Relaxed structures: CdHg6SeTe6

One point defect at a time was put into CdHg6SeTe6: Cd-on-Te antisite (site 1 of 3); Te vacancy (site 2 of 3); Se-on-Hg antisite (site 3 of 3). The perfect cell has 28 atoms. Its lattice was held, and the atoms relaxed.

CdHg6SeTe6 (Imm2), relaxed in r2SCAN+D4:
{"group": "Imm2", "cell": {"a": 4.594, "b": 32.105, "c": 6.467}, "sites": [["Cd", "2b", 0, 0.5, 0.0317], ["Hg", "4d", 0, 0.067, 0.9996], ["Hg", "4d", 0, 0.2115, 0.9948], ["Hg", "4d", 0, 0.3574, 0.9918], ["Se", "2a", 0, 0, 0.7474], ["Te", "4d", 0, 0.1396, 0.7475], ["Te", "4d", 0, 0.285, 0.7484], ["Te", "4d", 0, 0.4315, 0.7534]]}

A neutral Cd-on-Te antisite (site 1 of 3) in CdHg6SeTe6 (Imm2), 28-atom cell, relaxed in r2SCAN:
28
Lattice="4.6136 0 -6.4968 4.6136 0 6.4968 -2.3068 -16.1231 -3.2484" pbc="T T T"
Se 2.308 -16.116 -8.038
Hg 4.61 -2.172 -6.408
Hg 4.578 -6.889 -6.346
Te -0.028 -13.786 -4.891
Te 4.657 -13.78 -4.899
Te 4.669 -9.315 -4.877
Te 4.612 -4.524 -4.79
Hg 2.32 -14.271 -3.404
Hg 2.298 -8.977 -3.42
Hg 6.926 -13.982 -3.205
Hg 6.927 -9.28 -3.14
Hg 2.319 -4.571 -3.111
Hg 6.909 -4.569 -3.117
Cd 2.29 -11.6 -2.102
Te 6.918 -11.628 -1.572
Te 2.311 -2.187 -1.557
Te 6.92 -2.183 -1.569
Te 2.305 -6.915 -1.506
Te 6.918 -6.923 -1.55
Hg 0.208 -11.52 -0.298
Hg 4.386 -11.55 -0.314
Cd -0.022 -16.068 -0.099
Cd 4.642 -16.074 -0.09
Hg 4.62 -2.208 0.094
Hg 4.644 -6.89 0.154
Te 4.553 -9.326 1.606
Te 4.616 -4.533 1.728
Se 4.62 -0.01 1.751

A neutral Cd-on-Te antisite (site 1 of 3) in CdHg6SeTe6 (Imm2), 28-atom cell, relaxed in PBEsol:
28
Lattice="4.5736 0 -6.4331 4.5736 0 6.4331 -2.2868 -15.9658 -3.2165" pbc="T T T"
Se 2.288 -15.964 -7.971
Hg 4.572 -2.153 -6.355
Hg 4.542 -6.809 -6.308
Te -0.028 -13.668 -4.85
Te 4.616 -13.659 -4.858
Te 4.622 -9.21 -4.839
Te 4.57 -4.48 -4.75
Hg 2.277 -8.951 -3.363
Hg 2.299 -14.068 -3.344
Hg 6.865 -13.852 -3.182
Hg 6.863 -9.178 -3.138
Hg 2.295 -4.541 -3.096
Hg 6.853 -4.523 -3.104
Cd 2.277 -11.485 -1.98
Te 6.858 -11.51 -1.587
Te 6.858 -2.169 -1.558
Te 2.284 -6.862 -1.503
Te 6.857 -6.854 -1.549
Te 2.293 -2.181 -1.549
Hg 0.153 -11.415 -0.232
Hg 4.408 -11.439 -0.239
Cd -0.023 -15.925 -0.103
Cd 4.602 -15.937 -0.095
Hg 4.599 -6.804 0.126
Hg 4.58 -2.157 0.092
Te 4.518 -9.215 1.581
Te 4.577 -4.479 1.697
Se 4.579 0.001 1.727

A neutral Se-on-Hg antisite (site 3 of 3) in CdHg6SeTe6 (Imm2), 28-atom cell, relaxed in r2SCAN:
28
Lattice="4.6136 0 -6.4968 4.6136 0 6.4968 -2.3068 -16.1231 -3.2484" pbc="T T T"
Hg 4.51 -11.429 -6.46
Hg 4.579 -2.156 -6.486
Hg 4.776 -6.863 -6.263
Te -0.168 -13.984 -4.851
Te 4.533 -13.887 -4.903
Te 4.9 -4.484 -4.783
Se 4.627 -0.053 -4.799
Te 4.281 -9.217 -4.75
Hg 6.69 -9.817 -3.4
Hg 2.201 -13.936 -3.316
Hg 1.688 -9.444 -3.285
Hg 6.75 -14.012 -3.153
Hg 2.864 -4.841 -2.863
Te 7.016 -2.291 -1.74
Se 2.33 -16.05 -1.613
Te 2.152 -11.65 -1.623
Te 2.262 -7.204 -1.587
Te 7.052 -6.799 -1.566
Te 2.338 -2.294 -1.636
Te 6.686 -11.732 -1.43
Se 4.908 -5.956 -0.394
Hg 4.668 -1.964 -0.107
Hg 4.335 -11.513 0.267
Te 4.194 -9.033 1.509
Te 5.191 -4.244 1.602
Hg 2.827 -4.714 3.082
Cd 6.922 -0.061 3.063
Cd 2.363 -0.003 3.087

A neutral Se-on-Hg antisite (site 3 of 3) in CdHg6SeTe6 (Imm2), 28-atom cell, relaxed in PBEsol:
28
Lattice="4.5736 0 -6.4331 4.5736 0 6.4331 -2.2868 -15.9658 -3.2165" pbc="T T T"
Hg 4.454 -11.394 -6.382
Hg 4.545 -2.145 -6.423
Hg 4.614 -6.84 -6.229
Te -0.132 -13.823 -4.789
Te 4.501 -13.787 -4.835
Te 4.762 -4.468 -4.764
Se 4.577 -0.043 -4.767
Te 4.329 -9.166 -4.692
Hg 1.821 -9.339 -3.292
Hg 2.203 -13.785 -3.229
Hg 6.723 -9.506 -3.212
Hg 6.73 -13.834 -3.123
Hg 2.737 -4.729 -2.83
Te 7.017 -6.806 -1.687
Te 6.946 -2.306 -1.734
Se 2.305 -15.915 -1.591
Te 2.151 -11.513 -1.573
Te 2.321 -2.233 -1.598
Te 2.238 -7.099 -1.534
Te 6.629 -11.581 -1.415
Se 4.807 -6.007 -0.493
Hg 4.655 -2.004 -0.064
Hg 4.316 -11.37 0.285
Te 4.231 -8.906 1.523
Te 5.091 -4.301 1.554
Hg 2.7 -4.628 2.974
Cd 6.861 -0.031 3.04
Cd 2.321 -0.027 3.054

A neutral Se-on-Hg antisite (site 3 of 3) in CdHg6SeTe6 (Imm2), 28-atom cell, relaxed in r2SCAN+D4:
28
Lattice="4.5938 0 -6.4672 4.5938 0 6.4672 -2.2969 -16.0525 -3.2336" pbc="T T T"
Hg 4.546 -2.139 -6.462
Hg 4.496 -11.376 -6.418
Hg 4.753 -6.834 -6.235
Te 4.508 -13.834 -4.883
Te -0.183 -13.913 -4.83
Te 4.894 -4.461 -4.766
Se 4.608 -0.051 -4.774
Te 4.247 -9.171 -4.718
Hg 6.649 -9.735 -3.353
Hg 2.178 -13.873 -3.31
Hg 1.656 -9.403 -3.272
Hg 6.708 -13.937 -3.126
Hg 2.872 -4.834 -2.844
Te 6.983 -2.311 -1.748
Se 2.322 -15.979 -1.607
Te 2.141 -11.598 -1.617
Te 2.27 -7.189 -1.565
Te 7.033 -6.804 -1.581
Te 2.324 -2.291 -1.629
Te 6.653 -11.668 -1.409
Se 4.901 -5.932 -0.407
Hg 4.651 -1.951 -0.113
Hg 4.308 -11.438 0.279
Te 4.155 -8.956 1.501
Te 5.204 -4.228 1.591
Hg 2.844 -4.729 3.037
Cd 6.892 -0.061 3.054
Cd 2.356 -0.018 3.073
